Relaxed structures: Li2AuGa

The amount of Pb in Li2AuGa was varied, by putting it in place of one Ga atom in cells of 32 and 16 atoms. In each cell the atoms and the lattice relaxed.

Pb substituting for Ga in Li2AuGa (F-43m), 12.5% Pb, relaxed in PBEsol (GPAW):
{"group": "F-43m", "cell": {"a": 12.461}, "sites": [["Au", "16e", 0.1184, 0.1184, 0.6184], ["Au", "16e", 0.1246, 0.1246, 0.1246], ["Ga", "4c", 0.25, 0.25, 0.25], ["Ga", "24f", 0, 0, 0.2498], ["Li", "4a", 0, 0, 0], ["Li", "4b", 0, 0, 0.5], ["Li", "16e", 0.1195, 0.1195, 0.8805], ["Li", "16e", 0.1245, 0.1245, 0.3755], ["Li", "24g", 0.0001, 0.25, 0.25], ["Pb", "4d", 0.25, 0.25, 0.75]]}

Pb substituting for Ga in Li2AuGa (F-43m), 25% Pb, relaxed in PBEsol (GPAW):
{"group": "P-43m", "cell": {"a": 6.284}, "sites": [["Au", "4e", 0.2367, 0.2367, 0.7633], ["Ga", "3d", 0, 0, 0.5], ["Li", "1a", 0, 0, 0], ["Li", "3c", 0, 0.5, 0.5], ["Li", "4e", 0.2385, 0.2385, 0.2385], ["Pb", "1b", 0.5, 0.5, 0.5]]}
